Relaxed structures: VRu

In VRu, a fraction x of the Ru atoms was replaced by Co. Every composition used one cell of 8 atoms with 4 of these sites, and the atoms and the lattice relaxed.

V4CoRu3 (Im-3m), spin-polarized, relaxed in PBEsol:
{"group": "Im-3m", "cell": {"a": 5.898}, "sites": [["Co", "2a", 0, 0, 0], ["Ru", "6b", 0, 0, 0.5], ["V", "8c", 0.25, 0.25, 0.25]]}

V4CoRu3 (Im-3m), spin-polarized, relaxed in r2SCAN+rVV10:
{"group": "Im-3m", "cell": {"a": 5.928}, "sites": [["Co", "2a", 0, 0, 0], ["Ru", "6b", 0, 0, 0.5], ["V", "8c", 0.25, 0.25, 0.25]]}

V4CoRu3 (Im-3m), spin-polarized, relaxed in HSEsol:
{"group": "Im-3m", "cell": {"a": 5.887}, "sites": [["Co", "2a", 0, 0, 0], ["Ru", "6b", 0, 0, 0.5], ["V", "8c", 0.25, 0.25, 0.25]]}

V2CoRu (P4/mmm), spin-polarized, relaxed in r2SCAN:
{"group": "P4/mmm", "cell": {"a": 4.133, "c": 2.99}, "sites": [["Co", "1b", 0, 0, 0.5], ["Ru", "1d", 0.5, 0.5, 0.5], ["V", "2f", 0, 0.5, 0]]}

V2CoRu (P4/mmm), spin-polarized, relaxed in PBEsol:
{"group": "P4/mmm", "cell": {"a": 4.092, "c": 2.976}, "sites": [["Co", "1b", 0, 0, 0.5], ["Ru", "1d", 0.5, 0.5, 0.5], ["V", "2f", 0, 0.5, 0]]}

V2CoRu (P4/mmm), spin-polarized, relaxed in r2SCAN+rVV10:
{"group": "P4/mmm", "cell": {"a": 4.122, "c": 2.982}, "sites": [["Co", "1b", 0, 0, 0.5], ["Ru", "1d", 0.5, 0.5, 0.5], ["V", "2f", 0, 0.5, 0]]}

V2CoRu (P4/mmm), spin-polarized, relaxed in HSE06:
{"group": "P4/mmm", "cell": {"a": 4.13, "c": 3.008}, "sites": [["Co", "1b", 0, 0, 0.5], ["Ru", "1d", 0.5, 0.5, 0.5], ["V", "2f", 0, 0.5, 0]]}

V2CoRu (P4/mmm), spin-polarized, relaxed in HSEsol:
{"group": "P4/mmm", "cell": {"a": 4.079, "c": 2.994}, "sites": [["Co", "1b", 0, 0, 0.5], ["Ru", "1d", 0.5, 0.5, 0.5], ["V", "2f", 0, 0.5, 0]]}

V4Co3Ru (Im-3m), spin-polarized, relaxed in r2SCAN:
{"group": "Im-3m", "cell": {"a": 5.837}, "sites": [["Co", "6b", 0, 0, 0.5], ["Ru", "2a", 0, 0, 0], ["V", "8c", 0.25, 0.25, 0.25]]}

V4Co3Ru (Im-3m), spin-polarized, relaxed in PBEsol:
{"group": "Im-3m", "cell": {"a": 5.783}, "sites": [["Co", "6b", 0, 0, 0.5], ["Ru", "2a", 0, 0, 0], ["V", "8c", 0.25, 0.25, 0.25]]}

V4Co3Ru (Im-3m), spin-polarized, relaxed in r2SCAN+rVV10:
{"group": "Im-3m", "cell": {"a": 5.821}, "sites": [["Co", "6b", 0, 0, 0.5], ["Ru", "2a", 0, 0, 0], ["V", "8c", 0.25, 0.25, 0.25]]}

V4Co3Ru (Im-3m), spin-polarized, relaxed in HSE06:
{"group": "Im-3m", "cell": {"a": 5.852}, "sites": [["Co", "6b", 0, 0, 0.5], ["Ru", "2a", 0, 0, 0], ["V", "8c", 0.25, 0.25, 0.25]]}

V4Co3Ru (Im-3m), spin-polarized, relaxed in HSEsol:
{"group": "Im-3m", "cell": {"a": 5.794}, "sites": [["Co", "6b", 0, 0, 0.5], ["Ru", "2a", 0, 0, 0], ["V", "8c", 0.25, 0.25, 0.25]]}

VCo (Pm-3m), spin-polarized, relaxed in r2SCAN+rVV10:
{"group": "Pm-3m", "cell": {"a": 2.88}, "sites": [["Co", "1b", 0.5, 0.5, 0.5], ["V", "1a", 0, 0, 0]]}

VCo (Pm-3m), spin-polarized, relaxed in HSE06:
{"group": "Pm-3m", "cell": {"a": 2.906}, "sites": [["Co", "1b", 0.5, 0.5, 0.5], ["V", "1a", 0, 0, 0]]}

VCo (Pm-3m), spin-polarized, relaxed in HSEsol:
{"group": "Pm-3m", "cell": {"a": 2.873}, "sites": [["Co", "1b", 0.5, 0.5, 0.5], ["V", "1a", 0, 0, 0]]}
